Relaxed structures: Bi2Fe4O9

In Bi2Fe4O9, one Bi atom in 4 was replaced by Mg, As or Cd. All runs used one cell of 30 atoms, in which the atoms and the lattice relaxed.

Bi2Fe4O9 (Pbam), spin-polarized, not the ground state, relaxed in HISS:
{"group": "Pbam", "cell": {"a": 8.034, "b": 8.392, "c": 6.015}, "sites": [["Bi", "4g", 0.1794, 0.3256, 0], ["Fe", "4e", 0, 0, 0.2568], ["Fe", "4h", 0.1476, 0.6662, 0.5], ["O", "2d", 0, 0.5, 0.5], ["O", "4g", 0.1481, 0.0721, 0], ["O", "4h", 0.1311, 0.096, 0.5], ["O", "8i", 0.1349, 0.7952, 0.2402]]}

Mg substituting for Bi in Bi2Fe4O9 (Pbam), 1 in 4, spin-polarized, not the ground state, relaxed in r2SCAN:
30
Lattice="0 0 6.0704 8.0839 -0.0538 0 -0.0571 8.2423 0" pbc="T T T"
O 1.143 0.686 0
Bi 5.387 1.344 0
Mg 1.94 2.487 0
O 5.174 3.527 0
O 2.669 4.545 0
Bi 6.595 5.473 0
Bi 2.507 6.761 0
O 6.82 7.632 0
O 5.038 5.794 1.436
Fe 0 0.107 1.527
O 6.894 1.668 1.469
O 3.157 2.298 1.495
O 1.002 6.586 1.464
Fe 3.98 4.064 1.562
O 1.015 0.908 3.035
Fe 2.858 1.308 3.035
Fe 6.851 2.721 3.035
O 5.139 3.435 3.035
O 7.986 4.153 3.035
O 2.904 4.858 3.035
Fe 1.146 5.531 3.035
Fe 5.224 6.81 3.035
O 6.977 7.428 3.035
O 3.911 8.089 3.035
Fe 0 0.107 4.544
Fe 3.98 4.064 4.509
O 6.894 1.668 4.601
O 3.157 2.298 4.576
O 5.038 5.794 4.634
O 1.002 6.586 4.606

Mg substituting for Bi in Bi2Fe4O9 (Pbam), 1 in 4, spin-polarized, not the ground state, relaxed in PBEsol (doubtful):
30
Lattice="0 0 5.7387 7.8414 -0.0224 0 -0.024 8.147 0" pbc="T T T"
O 1.085 0.663 0
Bi 5.189 1.316 0
Mg 1.825 2.518 0
O 5.033 3.503 0
O 2.671 4.521 0
Bi 6.528 5.376 0
Bi 2.57 6.782 0
O 6.705 7.572 0
O 6.82 1.653 1.384
O 3.146 2.322 1.421
O 4.837 5.71 1.351
O 0.938 6.577 1.391
Fe 7.834 0.05 1.472
Fe 3.908 4.033 1.492
O 0.993 0.801 2.869
Fe 2.757 1.262 2.869
Fe 6.687 2.756 2.869
O 4.997 3.464 2.869
O 7.615 4.321 2.869
O 2.814 4.637 2.869
Fe 1.185 5.47 2.869
Fe 5.079 6.765 2.869
O 6.735 7.532 2.869
O 3.6 7.813 2.869
Fe 3.908 4.033 4.247
Fe 7.834 0.05 4.266
O 3.146 2.322 4.317
O 0.938 6.577 4.348
O 6.82 1.653 4.354
O 4.837 5.71 4.388

Mg substituting for Bi in Bi2Fe4O9 (Pbam), 1 in 4, spin-polarized, not the ground state, relaxed in HISS:
30
Lattice="0 0 6.0706 8.1468 -0.0629 0 -0.0678 8.0935 0" pbc="T T T"
O 1.141 0.657 0
Bi 5.496 1.298 0
Mg 1.952 2.411 0
O 5.148 3.433 0
O 2.677 4.428 0
Bi 6.563 5.355 0
Bi 2.472 6.63 0
O 6.899 7.469 0
O 5.069 5.714 1.45
Fe 0.015 0.109 1.515
O 6.964 1.644 1.459
O 3.131 2.139 1.504
O 1.035 6.476 1.478
Fe 3.98 3.976 1.574
O 4.171 0.054 3.035
O 1.117 0.949 3.035
Fe 2.888 1.261 3.035
Fe 6.843 2.679 3.035
O 5.097 3.328 3.035
O 7.962 4.106 3.035
O 2.887 4.723 3.035
Fe 1.128 5.398 3.035
Fe 5.313 6.727 3.035
O 7.069 7.327 3.035
Fe 3.98 3.976 4.496
Fe 0.015 0.109 4.556
O 6.964 1.644 4.612
O 3.131 2.139 4.567
O 5.069 5.714 4.621
O 1.035 6.476 4.593

As substituting for Bi in Bi2Fe4O9 (Pbam), 1 in 4, spin-polarized, not the ground state, relaxed in r2SCAN:
30
Lattice="0 0 6.02 8.0188 -0.0467 0 -0.0496 8.389 0" pbc="T T T"
O 1.258 0.71 0
Bi 5.436 1.397 0
As 1.642 2.471 0
O 5.183 3.563 0
O 2.808 4.814 0
Bi 6.615 5.563 0
Bi 2.614 6.928 0
O 6.83 7.758 0
O 2.877 2.391 1.319
O 1.078 6.727 1.445
O 6.909 1.671 1.482
Fe 3.939 4.179 1.526
O 5.068 5.862 1.455
Fe 0.018 0.045 1.556
O 4.027 -0.018 3.01
O 1.094 0.855 3.01
Fe 2.885 1.424 3.01
Fe 6.74 2.791 3.01
O 4.869 3.199 3.01
O 7.737 4.341 3.01
O 2.852 4.921 3.01
Fe 1.092 5.623 3.01
Fe 5.177 6.953 3.01
O 6.966 7.53 3.01
Fe 0.018 0.045 4.464
O 6.909 1.671 4.538
Fe 3.939 4.179 4.494
O 5.068 5.862 4.565
O 1.078 6.727 4.575
O 2.877 2.391 4.701

As substituting for Bi in Bi2Fe4O9 (Pbam), 1 in 4, spin-polarized, not the ground state, relaxed in PBEsol (doubtful):
30
Lattice="0 0 5.7895 7.8998 -0.0097 0 -0.0108 8.2709 0" pbc="T T T"
O 1.322 0.756 0
Bi 5.292 1.32 0
As 1.63 2.539 0
O 5.02 3.541 0
O 2.855 4.717 0
Bi 6.545 5.446 0
Bi 2.711 6.894 0
O 6.7 7.637 0
O 2.906 2.472 1.321
O 6.827 1.664 1.436
O 4.911 5.725 1.411
O 1.106 6.661 1.405
Fe 0.018 0.034 1.519
Fe 3.902 4.119 1.48
O 1.079 0.848 2.895
Fe 2.779 1.379 2.895
Fe 6.662 2.814 2.895
O 4.875 3.357 2.895
O 7.636 4.363 2.895
O 2.84 4.747 2.895
Fe 1.157 5.526 2.895
Fe 5.15 6.865 2.895
O 6.843 7.431 2.895
O 3.953 8.261 2.895
Fe 0.018 0.034 4.27
Fe 3.902 4.119 4.309
O 6.827 1.664 4.354
O 4.911 5.725 4.379
O 1.106 6.661 4.385
O 2.906 2.472 4.469

As substituting for Bi in Bi2Fe4O9 (Pbam), 1 in 4, spin-polarized, not the ground state, relaxed in HISS:
30
Lattice="0 0 5.9874 8 -0.0461 0 -0.0491 8.3404 0" pbc="T T T"
O 1.239 0.724 0
Bi 5.437 1.4 0
As 1.647 2.459 0
O 5.152 3.527 0
O 2.822 4.802 0
Bi 6.574 5.547 0
Bi 2.586 6.879 0
O 6.829 7.702 0
O 2.859 2.376 1.315
O 1.084 6.69 1.44
Fe 0.018 0.045 1.547
O 6.882 1.659 1.471
Fe 3.932 4.152 1.52
O 5.064 5.828 1.452
O 4.017 -0.016 2.994
O 1.085 0.839 2.994
Fe 2.865 1.397 2.994
Fe 6.729 2.779 2.994
O 4.871 3.205 2.994
O 7.747 4.296 2.994
O 2.847 4.88 2.994
Fe 1.095 5.578 2.994
Fe 5.169 6.926 2.994
O 6.947 7.501 2.994
Fe 0.018 0.045 4.44
O 6.882 1.659 4.516
Fe 3.932 4.152 4.468
O 5.064 5.828 4.536
O 1.084 6.69 4.547
O 2.859 2.376 4.672

Cd substituting for Bi in Bi2Fe4O9 (Pbam), 1 in 4, spin-polarized, not the ground state, relaxed in r2SCAN:
30
Lattice="0 0 6.0581 7.9897 -0.0144 0 -0.015 8.386 0" pbc="T T T"
O 1.132 0.578 0
Bi 5.288 1.454 0
Cd 1.596 2.678 0
O 5.173 3.634 0
O 2.692 4.7 0
Bi 6.568 5.641 0
Bi 2.521 6.916 0
O 6.734 7.795 0
O 5.007 5.913 1.434
Fe 7.957 0.059 1.536
O 6.849 1.734 1.451
O 3.208 2.376 1.515
O 1.009 6.683 1.467
Fe 3.987 4.157 1.557
O 0.992 0.907 3.029
Fe 2.833 1.359 3.029
Fe 6.854 2.779 3.029
O 5.182 3.57 3.029
O 0.038 4.198 3.029
O 2.922 4.952 3.029
Fe 1.172 5.622 3.029
Fe 5.151 6.936 3.029
O 6.895 7.595 3.029
O 3.844 8.216 3.029
Fe 7.957 0.059 4.522
O 3.208 2.376 4.543
Fe 3.987 4.157 4.501
O 6.849 1.734 4.607
O 5.007 5.913 4.624
O 1.009 6.683 4.591

Cd substituting for Bi in Bi2Fe4O9 (Pbam), 1 in 4, spin-polarized, not the ground state, relaxed in PBEsol (doubtful):
30
Lattice="0 0 5.7049 7.7783 0.0249 0 0.0264 8.2681 0" pbc="T T T"
O 1.076 0.578 0
Bi 5.135 1.397 0
Cd 1.387 2.733 0
O 5.046 3.579 0
O 2.718 4.659 0
Bi 6.533 5.497 0
Bi 2.62 6.899 0
O 6.679 7.702 0
O 6.805 1.688 1.366
O 3.122 2.442 1.438
O 4.85 5.804 1.358
O 0.98 6.654 1.382
Fe 7.77 0.054 1.467
Fe 3.918 4.117 1.485
O 1.011 0.764 2.852
Fe 2.738 1.366 2.852
Fe 6.69 2.796 2.852
O 5.019 3.537 2.852
O 7.655 4.34 2.852
O 2.85 4.765 2.852
Fe 1.198 5.536 2.852
Fe 5.064 6.899 2.852
O 6.724 7.65 2.852
O 3.694 8.082 2.852
Fe 7.77 0.054 4.237
Fe 3.918 4.117 4.22
O 6.805 1.688 4.339
O 3.122 2.442 4.267
O 4.85 5.804 4.347
O 0.98 6.654 4.323
